Crystal record: Ga4GeS8 (C2/m)

This crystal was derived from Ga4GeSe8 (C2/m; itself made from Ga4GeO8 by substitution) by replacing Se by S.

We optimised the atoms and lattice with plane-wave PBE+D3(BJ) in our DFT code, keeping the symmetry. We then ran the hybrid HSE06@PBE (GPAW) and r2SCAN (our DFT code) on the result.

Computing times, on virtual CPUs of a shared Intel Xeon (Granite Rapids) server
Method | k-points | One run
PBE+D3(BJ) (our DFT code) | 7×7×7 | 2.4 min on 4 CPUs
r2SCAN (our DFT code) | 7×7×7 | 2.9 min on 2 CPUs
HSE06@PBE (GPAW) | 4×4×4 | not given
One run is the wall time to compute the 13-atom cell from scratch, at fixed geometry with those k-points, plus any analysis of its bands, orbitals and charges, which differs between methods.

The formation energy's elemental references include the S8 molecule. In PBE+D3(BJ), the valence edge lies off the points of symmetry and was only roughly located, which at times puts the hole mass 10% or more off.

The crystal is monoclinic (C2/m). Its primitive cell in extended XYZ format, in Å:
13
Lattice="0 -3.6208 0 -7.7992 1.8104 -0.1327 -1.0492 1.8104 -9.5763" pbc="T T T"
Ga -5.358 0 -2.894
Ga -3.49 0 -6.815
Ga -1.402 -1.81 -3.472
Ga -7.446 1.81 -6.237
Ge 0 0 0
S -4.039 -1.81 -2.957
S -4.809 1.81 -6.752
S -6.289 0 -0.78
S -2.559 0 -8.929
S -6.979 0 -4.547
S -7.46 0 -7.732
S -1.388 0 -1.977
S -1.87 0 -5.162

Ge has 6 S at 2.42 to 2.44 Å.

Property | Method and value
Band gap (eV) | PBE+D3(BJ) gives 0.53, HSE06@PBE gives 1.33, r2SCAN gives 0.87
Formation energy (eV/atom) | PBE+D3(BJ) gives −0.574
Volume per atom (Å³) | PBE+D3(BJ) gives 20.76
Harmonic-mean electron mass (m_e) | PBE+D3(BJ) gives 0.149
Harmonic-mean hole mass (m_e) | PBE+D3(BJ) gives 1.16

In PBE+D3(BJ) the gap is indirect; the valence edge is mainly S p; the conduction edge is mainly S p, Ga s and Ge s.